Monoclinic Cd3BeS2Te2 from first principles

This crystal was derived from Cd3HgS2Te2 (Pm; itself made from CdS by substitution) by replacing Hg by Be.

We optimised the atoms and lattice with plane-wave HSE06 in VASP, keeping the symmetry. For comparison we relaxed it with r2SCAN (VASP), the machine-learned potential MACE-MPA-0 and PBEsol (VASP).

Computing times, on virtual CPUs of a shared Intel Xeon server
Method | k-points | One run
HSE06 (VASP) | 2×4×2 | 4.4 min on 6 CPUs
PBEsol (VASP) | 5×8×5 | 3.2 min on 1 CPU
r2SCAN (VASP) | 5×8×5 | 3.9 min on 4 CPUs
MACE-MPA-0 | n/a | under 1 s on 1 CPU
One run is the wall time to compute the 8-atom cell from scratch, at fixed geometry with those k-points, plus any analysis of its bands, orbitals and charges, which differs between methods. Semilocal runs correct the energies, forces and stresses of HSE06 (VASP) for a coarse k-mesh, and a single run's time leaves them out.

Spin-orbit coupling is left out of the properties listed below, though the crystal holds Te. The formation energy's elemental references include the S8 molecule. The HSE06 k-mesh is coarse, which can put its gap about 0.05 eV off.

Monoclinic, Pm (No. 6), with a = 7.293 Å, b = 4.227 Å, c = 7.438 Å, β = 110.3°
S 1b (0.339, 1/2, 0.614), 1a (0.382, 0, 0.128)
Cd 1a (0.015, 0, 0.999), 1b (0.476, 1/2, 0.989), 1a (0.476, 0, 0.493)
Te 1a (0.895, 0, 0.604), 1b (0.885, 1/2, 0.161)
Be 1b (0.031, 1/2, 0.511)

Be has 1 S at 2.10 and 3 Te at 2.45 to 2.53 Å.

At 0 K, MACE-MPA-0 finds no imaginary vibration in a supercell of 16 atoms.

Property | HSE06 | r2SCAN | MACE-MPA-0 | PBEsol
Band gap (eV) | 1.28 | 0.83 | n/a | 0.36
Formation energy (eV/atom) | −0.624 | −0.641 | −0.518 | −0.480
Volume per atom (Å³) | 26.89 | 26.94 | 27.67 | 26.20
Bulk modulus (GPa) | n/a | n/a | 46 | n/a
Harmonic-mean electron mass (m_e) | n/a | 0.164 | n/a | 0.119
Harmonic-mean hole mass (m_e) | n/a | 0.30 | n/a | 0.23

In HSE06 the gap is direct; the valence edge is mainly Te p; the conduction edge is mainly Cd s and S s.